Computed properties of LaNiPd4 (Cmmm)

LaNiPd4 was modelled from LaNi5 (P6/mmm) by replacing 80% of the Ni by Pd in an ordered pattern.

How was it computed?
We optimised the atoms and lattice with plane-wave r2SCAN in VASP, keeping the symmetry. For comparison we relaxed it with PBEsol (Quantum ESPRESSO) and the machine-learned potential MACE-MPA-0.

Computing times, on virtual CPUs of a shared Intel Xeon server
Method | k-points | One run
r2SCAN (VASP) | 9×9×9 | not given
PBEsol (Quantum ESPRESSO) | 9×9×9 | 4.9 min on 16 CPUs
SCAN (VASP) | 9×9×9 | not given
MACE-MPA-0 | n/a | under 1 s on 1 CPU
One run is the wall time to compute the 6-atom cell from scratch, at fixed geometry with those k-points, plus any analysis of its bands, orbitals and charges, which differs between methods.

r2SCAN tends to overstate a metal's moments. The spins were started parallel, and another order may lie lower.

What does the calculation predict?
Property | r2SCAN | PBEsol | MACE-MPA-0
Formation energy (eV/atom) | −0.553 | −0.496 | −0.540
Spin moment per atom (μB) | 0.18 | 0.12 | n/a
Volume per atom (Å³) | 17.63 | 17.13 | 18.17
Bulk modulus (GPa) | n/a | n/a | 118

It has no band gap in r2SCAN, and the states at the Fermi level are mainly Pd d and Ni d. Local-orbital PBEsol in the program CP2K has no result, as it failed a test of convergence.

What is known of its stability?
At 0 K, MACE-MPA-0 finds a vibration that is very soft or unstable. Its r2SCAN energy of mixing from LaNi5 and LaPd5 in the P6/mmm structure is −17 meV/atom.

Where are the atoms?
data_LaNiPd4
_symmetry_space_group_name_H-M 'Cmmm'
_symmetry_Int_Tables_number 65
_cell_length_a 5.474
_cell_length_b 8.809
_cell_length_c 4.388
_cell_angle_alpha 90
_cell_angle_beta 90
_cell_angle_gamma 90
loop_
_atom_site_label
_atom_site_fract_x
_atom_site_fract_y
_atom_site_fract_z
Pd1 0.25 0.25 0.5
Pd2 0 0.3423 0
Ni1 0 0.5 0.5
La1 0 0 0